Orthorhombic Mg2HgO3 from first principles

This crystal was built from Mg2ZnO3 (Immm; itself made from MgO by substitution) by replacing Zn by Hg.

The geometry is from PBE (VASP, 520 eV cutoff) under symmetry constraints. Single-point runs followed with mBJ (VASP) and WC (Quantum ESPRESSO). Values from the machine-learned potential SevenNet-l3i5 follow a separate relaxation.

Computing times, on virtual CPUs of a shared server
Method | k-points | One run
PBE (VASP) | 13×13×13 | not given
WC (Quantum ESPRESSO) | 13×13×13 | 4.8 min on 8 CPUs
mBJ (VASP) | 13×13×13 | not given
SevenNet-l3i5 | n/a | under 1 s on 1 CPU
One run is the wall time to compute the 6-atom cell from scratch, at fixed geometry with those k-points, plus any analysis of its bands, orbitals and charges, which differs between methods.

A machine-learned potential finds that this structure, once disturbed, distorts and gains at least 35 meV per atom. Spin-orbit coupling is left out of the properties listed below, though the crystal holds Hg.

The crystal is orthorhombic (Immm). Its primitive cell in fractional coordinates:
a, b, c = 3.17, 4.513, 5.607 Å; α, β, γ = 113.74°, 106.42°, 90°
O 0.6945 0.1945 0.3889
O 0 0.5 0
O 0.3055 0.8055 0.6111
Mg 0.6709 0.6709 0.3417
Mg 0.3291 0.3291 0.6583
Hg 0 0 0

Mg has 6 O at 2.06 to 2.30 Å; Hg has 6 O at 2.26 to 2.47 Å.

At 0 K, SevenNet-l3i5 finds it unstable, with imaginary vibration in a supercell of 24 atoms (down to 68i cm⁻¹).

Property | Method and value
Band gap (eV) | PBE gives 0.16, mBJ gives 1.22, WC gives 0.06
Formation energy (eV/atom) | PBE gives −1.742, SevenNet-l3i5 gives −1.719
Volume per atom (Å³) | PBE gives 11.64, SevenNet-l3i5 gives 11.68
Bulk modulus (GPa) | SevenNet-l3i5 gives 144
Harmonic-mean electron mass (m_e) | mBJ gives 0.335
Harmonic-mean hole mass (m_e) | mBJ gives 1.39